Relaxed structures: Sr3Pd4Bi2Sb2

In Sr3Pd4Bi2Sb2, one Bi atom in 8 was replaced by In or Pb. All runs used one cell of 44 atoms, in which the atoms and the lattice relaxed.

Sr3Pd4Bi2Sb2 (P-3m1), relaxed in r2SCAN+rVV10:
{"group": "P-3m1", "cell": {"a": 4.775, "c": 14.056}, "sites": [["Bi", "2d", "1/3", "2/3", 0.4258], ["Pd", "2d", "1/3", "2/3", 0.1399], ["Pd", "2d", "1/3", "2/3", 0.6216], ["Sb", "2d", "1/3", "2/3", 0.8438], ["Sr", "1a", 0, 0, 0], ["Sr", "2c", 0, 0, 0.2757]]}

Sr3Pd4Bi2Sb2 (P-3m1), relaxed in HSE06:
{"group": "P-3m1", "cell": {"a": 4.799, "c": 14.126}, "sites": [["Bi", "2d", "1/3", "2/3", 0.4283], ["Pd", "2d", "1/3", "2/3", 0.1417], ["Pd", "2d", "1/3", "2/3", 0.6226], ["Sb", "2d", "1/3", "2/3", 0.8416], ["Sr", "1a", 0, 0, 0], ["Sr", "2c", 0, 0, 0.2755]]}

In substituting for Bi in Sr3Pd4Bi2Sb2 (P-3m1), 1 in 8, relaxed in r2SCAN:
{"group": "P3m1", "cell": {"a": 9.558, "c": 14.265}, "sites": [["Bi", "1b", "1/3", "2/3", 0.5614], ["Bi", "3d", 0.002, 0.501, 0.4265], ["Bi", "3d", 0.3229, 0.1614, 0.5711], ["In", "1a", 0, 0, 0.4424], ["Pd", "1a", 0, 0, 0.1389], ["Pd", "1a", 0, 0, 0.6386], ["Pd", "1b", "1/3", "2/3", 0.3666], ["Pd", "1b", "1/3", "2/3", 0.8595], ["Pd", "3d", 0.0009, 0.5005, 0.1418], ["Pd", "3d", 0.3318, 0.1659, 0.3786], ["Pd", "3d", 0.3336, 0.1668, 0.8592], ["Pd", "3d", 0.5007, 0.0015, 0.6189], ["Sb", "1a", 0, 0, 0.8451], ["Sb", "1b", "1/3", "2/3", 0.1618], ["Sb", "3d", 0.335, 0.1675, 0.1558], ["Sb", "3d", 0.5008, 0.0015, 0.843], ["Sr", "1c", "2/3", "1/3", 0.2771], ["Sr", "1c", "2/3", "1/3", 0.719], ["Sr", "1c", "2/3", "1/3", 0.999], ["Sr", "3d", 0.1616, 0.3233, 0.2775], ["Sr", "3d", 0.1673, 0.3346, 0.0006], ["Sr", "3d", 0.1693, 0.3385, 0.7238]]}

In substituting for Bi in Sr3Pd4Bi2Sb2 (P-3m1), 1 in 8, relaxed in PBEsol:
{"group": "P3m1", "cell": {"a": 9.481, "c": 13.962}, "sites": [["Bi", "1b", "1/3", "2/3", 0.5656], ["Bi", "3d", 0.0013, 0.5007, 0.4271], ["Bi", "3d", 0.324, 0.162, 0.5705], ["In", "1a", 0, 0, 0.4382], ["Pd", "1a", 0, 0, 0.1385], ["Pd", "1a", 0, 0, 0.6383], ["Pd", "1b", "1/3", "2/3", 0.3668], ["Pd", "1b", "1/3", "2/3", 0.8589], ["Pd", "3d", 0.0006, 0.5003, 0.1412], ["Pd", "3d", 0.3316, 0.1658, 0.3737], ["Pd", "3d", 0.3338, 0.1669, 0.8599], ["Pd", "3d", 0.5004, 0.0008, 0.6241], ["Sb", "1a", 0, 0, 0.8472], ["Sb", "1b", "1/3", "2/3", 0.1599], ["Sb", "3d", 0.3347, 0.1674, 0.1564], ["Sb", "3d", 0.5007, 0.0013, 0.8421], ["Sr", "1c", "2/3", "1/3", 0.2765], ["Sr", "1c", "2/3", "1/3", 0.7195], ["Sr", "1c", "2/3", "1/3", 0.999], ["Sr", "3d", 0.163, 0.326, 0.2767], ["Sr", "3d", 0.1675, 0.3351, 0.0006], ["Sr", "3d", 0.1677, 0.3354, 0.7248]]}

In substituting for Bi in Sr3Pd4Bi2Sb2 (P-3m1), 1 in 8, relaxed in r2SCAN+rVV10:
{"group": "P3m1", "cell": {"a": 9.522, "c": 14.103}, "sites": [["Bi", "1b", "1/3", "2/3", 0.5631], ["Bi", "3d", 0.0019, 0.5009, 0.4265], ["Bi", "3d", 0.3232, 0.1616, 0.571], ["In", "1a", 0, 0, 0.4412], ["Pd", "1a", 0, 0, 0.1384], ["Pd", "1a", 0, 0, 0.6387], ["Pd", "1b", "1/3", "2/3", 0.3667], ["Pd", "1b", "1/3", "2/3", 0.8597], ["Pd", "3d", 0.0008, 0.5004, 0.1411], ["Pd", "3d", 0.3315, 0.1658, 0.3767], ["Pd", "3d", 0.3337, 0.1669, 0.8599], ["Pd", "3d", 0.5006, 0.0011, 0.6209], ["Sb", "1a", 0, 0, 0.8466], ["Sb", "1b", "1/3", "2/3", 0.1605], ["Sb", "3d", 0.335, 0.1675, 0.1557], ["Sb", "3d", 0.5008, 0.0015, 0.843], ["Sr", "1c", "2/3", "1/3", 0.2771], ["Sr", "1c", "2/3", "1/3", 0.7189], ["Sr", "1c", "2/3", "1/3", 0.999], ["Sr", "3d", 0.1622, 0.3244, 0.2773], ["Sr", "3d", 0.1675, 0.3349, 0.0006], ["Sr", "3d", 0.1687, 0.3373, 0.7241]]}

In substituting for Bi in Sr3Pd4Bi2Sb2 (P-3m1), 1 in 8, relaxed in HSE06:
{"group": "P3m1", "cell": {"a": 9.584, "c": 14.149}, "sites": [["Bi", "1b", "1/3", "2/3", 0.562], ["Bi", "3d", 0.0009, 0.5005, 0.4317], ["Bi", "3d", 0.3239, 0.162, 0.5667], ["In", "1a", 0, 0, 0.4397], ["Pd", "1a", 0, 0, 0.1405], ["Pd", "1a", 0, 0, 0.6366], ["Pd", "1b", "1/3", "2/3", 0.3672], ["Pd", "1b", "1/3", "2/3", 0.8573], ["Pd", "3d", 0.0005, 0.5003, 0.1426], ["Pd", "3d", 0.3319, 0.1659, 0.3734], ["Pd", "3d", 0.334, 0.167, 0.8585], ["Pd", "3d", 0.5003, 0.0006, 0.6247], ["Sb", "1a", 0, 0, 0.8465], ["Sb", "1b", "1/3", "2/3", 0.161], ["Sb", "3d", 0.3347, 0.1673, 0.1579], ["Sb", "3d", 0.5005, 0.0011, 0.8407], ["Sr", "1c", "2/3", "1/3", 0.2762], ["Sr", "1c", "2/3", "1/3", 0.7197], ["Sr", "1c", "2/3", "1/3", 0.9989], ["Sr", "3d", 0.1636, 0.3272, 0.2763], ["Sr", "3d", 0.167, 0.334, 0.7251], ["Sr", "3d", 0.1673, 0.3346, 0.0007]]}

Pb substituting for Bi in Sr3Pd4Bi2Sb2 (P-3m1), 1 in 8, relaxed in r2SCAN:
{"group": "P3m1", "cell": {"a": 9.577, "c": 14.246}, "sites": [["Bi", "1b", "1/3", "2/3", 0.5647], ["Bi", "3d", 0.003, 0.5015, 0.425], ["Bi", "3d", 0.3268, 0.1634, 0.5735], ["Pb", "1a", 0, 0, 0.4377], ["Pd", "1a", 0, 0, 0.1397], ["Pd", "1a", 0, 0, 0.6343], ["Pd", "1b", "1/3", "2/3", 0.3702], ["Pd", "1b", "1/3", "2/3", 0.86], ["Pd", "3d", 0.0008, 0.5004, 0.1414], ["Pd", "3d", 0.3334, 0.1667, 0.8594], ["Pd", "3d", 0.3369, 0.1685, 0.3795], ["Pd", "3d", 0.5006, 0.0012, 0.618], ["Sb", "1a", 0, 0, 0.8433], ["Sb", "1b", "1/3", "2/3", 0.1611], ["Sb", "3d", 0.3345, 0.1673, 0.1557], ["Sb", "3d", 0.5007, 0.0013, 0.8439], ["Sr", "1c", "2/3", "1/3", 0.2757], ["Sr", "1c", "2/3", "1/3", 0.7214], ["Sr", "1c", "2/3", "1/3", 0.9995], ["Sr", "3d", 0.163, 0.326, 0.2763], ["Sr", "3d", 0.1671, 0.3342, 0.0004], ["Sr", "3d", 0.1692, 0.3384, 0.7242]]}

Pb substituting for Bi in Sr3Pd4Bi2Sb2 (P-3m1), 1 in 8, relaxed in PBEsol:
{"group": "P3m1", "cell": {"a": 9.5, "c": 13.937}, "sites": [["Bi", "1b", "1/3", "2/3", 0.569], ["Bi", "3d", 0.0021, 0.501, 0.4258], ["Bi", "3d", 0.3279, 0.164, 0.573], ["Pb", "1a", 0, 0, 0.4331], ["Pd", "1a", 0, 0, 0.1392], ["Pd", "1a", 0, 0, 0.6341], ["Pd", "1b", "1/3", "2/3", 0.3703], ["Pd", "1b", "1/3", "2/3", 0.8594], ["Pd", "3d", 0.0004, 0.5002, 0.1407], ["Pd", "3d", 0.3337, 0.1668, 0.8601], ["Pd", "3d", 0.3359, 0.168, 0.3745], ["Pd", "3d", 0.5002, 0.0005, 0.6237], ["Sb", "1a", 0, 0, 0.8455], ["Sb", "1b", "1/3", "2/3", 0.1592], ["Sb", "3d", 0.3341, 0.1671, 0.1564], ["Sb", "3d", 0.5005, 0.001, 0.8428], ["Sr", "1c", "2/3", "1/3", 0.2754], ["Sr", "1c", "2/3", "1/3", 0.7217], ["Sr", "1c", "2/3", "1/3", 0.9994], ["Sr", "3d", 0.1645, 0.3289, 0.2757], ["Sr", "3d", 0.1673, 0.3347, 0.0004], ["Sr", "3d", 0.1676, 0.3351, 0.725]]}

Pb substituting for Bi in Sr3Pd4Bi2Sb2 (P-3m1), 1 in 8, relaxed in r2SCAN+rVV10:
{"group": "P3m1", "cell": {"a": 9.541, "c": 14.078}, "sites": [["Bi", "1b", "1/3", "2/3", 0.5667], ["Bi", "3d", 0.0028, 0.5014, 0.4252], ["Bi", "3d", 0.3272, 0.1636, 0.5734], ["Pb", "1a", 0, 0, 0.4357], ["Pd", "1a", 0, 0, 0.1391], ["Pd", "1a", 0, 0, 0.6338], ["Pd", "1b", "1/3", "2/3", 0.3705], ["Pd", "1b", "1/3", "2/3", 0.8601], ["Pd", "3d", 0.0006, 0.5003, 0.1407], ["Pd", "3d", 0.3336, 0.1668, 0.8601], ["Pd", "3d", 0.3364, 0.1682, 0.3775], ["Pd", "3d", 0.5004, 0.0008, 0.6203], ["Sb", "1a", 0, 0, 0.8449], ["Sb", "1b", "1/3", "2/3", 0.1597], ["Sb", "3d", 0.3344, 0.1672, 0.1556], ["Sb", "3d", 0.5006, 0.0012, 0.8437], ["Sr", "1c", "2/3", "1/3", 0.2759], ["Sr", "1c", "2/3", "1/3", 0.7212], ["Sr", "1c", "2/3", "1/3", 0.9994], ["Sr", "3d", 0.1636, 0.3272, 0.2762], ["Sr", "3d", 0.1672, 0.3345, 0.0004], ["Sr", "3d", 0.1684, 0.3368, 0.7244]]}

Pb substituting for Bi in Sr3Pd4Bi2Sb2 (P-3m1), 1 in 8, relaxed in HSE06:
{"group": "P3m1", "cell": {"a": 9.597, "c": 14.144}, "sites": [["Bi", "1b", "1/3", "2/3", 0.5621], ["Bi", "3d", 0.0032, 0.5016, 0.4281], ["Bi", "3d", 0.3273, 0.1637, 0.571], ["Pb", "1a", 0, 0, 0.4398], ["Pd", "1a", 0, 0, 0.1411], ["Pd", "1a", 0, 0, 0.6361], ["Pd", "1b", "1/3", "2/3", 0.368], ["Pd", "1b", "1/3", "2/3", 0.8582], ["Pd", "3d", 0.0005, 0.5003, 0.1423], ["Pd", "3d", 0.3338, 0.1669, 0.8585], ["Pd", "3d", 0.3377, 0.1689, 0.3762], ["Pd", "3d", 0.5005, 0.001, 0.6219], ["Sb", "1a", 0, 0, 0.844], ["Sb", "1b", "1/3", "2/3", 0.1609], ["Sb", "3d", 0.3345, 0.1673, 0.1577], ["Sb", "3d", 0.5006, 0.0011, 0.8415], ["Sr", "1c", "2/3", "1/3", 0.2753], ["Sr", "1c", "2/3", "1/3", 0.7217], ["Sr", "1c", "2/3", "1/3", 0.9992], ["Sr", "3d", 0.1637, 0.3273, 0.2757], ["Sr", "3d", 0.1672, 0.3343, 0.0003], ["Sr", "3d", 0.1682, 0.3363, 0.7248]]}
